SrPt2SiAl (I-4m2)

This crystal was modelled from SrPt2GaAl (I-4m2) by replacing Ga by Si.

Our DFT code relaxed the cell in r2SCAN, with our DFT code's soft PAW datasets, plane waves to 500 eV, Gaussian smearing of 0.1 eV. A copy was also relaxed with the hybrid HSE06 (our DFT code).

Computing times, on virtual CPUs of a shared AMD EPYC server
Method | k-points | One run
r2SCAN (our DFT code) | 9×9×9 | 51 s on 1 CPU
LAK (VASP) | 9×9×9 | not given
MS0 (VASP) | 9×9×9 | not given
HSE06 (our DFT code) | 7×7×7 | 44 s on 4 CPUs
HSE03 (our DFT code) | 7×7×7 | 46 s on 4 CPUs
One run is the wall time to compute the 5-atom cell from scratch, at fixed geometry with those k-points, plus any analysis of its bands, orbitals and charges, which differs between methods.

The plasma energy is the unscreened one, from the bands' slopes on the Fermi surface, which was sampled on a fine grid of its own, and not on the k-mesh. It is not the plasmon's energy, which is shifted by transitions between bands. Among metals that have been measured, Drude fits to optical data mostly come within 10% of such values for simple and noble metals. They are up to about 40% lower for transition metals and their compounds, and lower still for strongly correlated ones. The mean over directions is a root mean square, and can be far from the value in any one direction: here the values in the basal plane and along c differ by a factor of up to 2.0. Spin-orbit coupling can matter with Pt: in tests on metals with 5d elements, it lowered the plasma energy by 5% typically and 17% at most. The resistivity is only the part that phonons cause in a perfect, ordered crystal, by the Boltzmann equation with harmonic phonons and no thermal expansion. In tests, half of 74 compounds measured 1.1 to 2 times r2SCAN's value, or 1.2 to 2.1 times PBEsol's, in part from their defects. A quarter measured more, carbides often several times as much, and a few about a third less than was computed. Spin-orbit coupling is left out, and can matter with Pt: in tests with Ta, W, Re, Ir and Pt, leaving it out put the resistivity 4 to 36% low. The mean over directions is the inverse of the mean conductivity, and is near a polycrystal's value. HSE06 tends to make a metal's bands too wide and its moments too large, so a GGA is often nearer to measurement.

Formation energy (eV/atom): r2SCAN gives −0.995, HSE06 gives −0.987
Volume per atom (Å³): r2SCAN gives 19.33, HSE06 gives 19.34
Resistivity from phonons at 300 K (mean over directions), in μΩ cm: r2SCAN gives 18.3
Drude plasma energy (mean over directions), in eV: r2SCAN gives 5.65

It has no band gap in r2SCAN. It has none in HSE06 or HSE03 either.

At 0 K, r2SCAN finds no imaginary vibration in a supercell of 135 atoms.

The crystal is tetragonal (I-4m2). Its primitive cell in fractional coordinates:
a, b, c = 4.232, 4.232, 6.171 Å; α, β, γ = 110.05°, 110.05°, 90°
Al 0.75 0.25 0.5
Si 0.25 0.75 0.5
Sr 0 0 0
Pt 0.6319 0.6319 0.2638
Pt 0.3681 0.3681 0.7362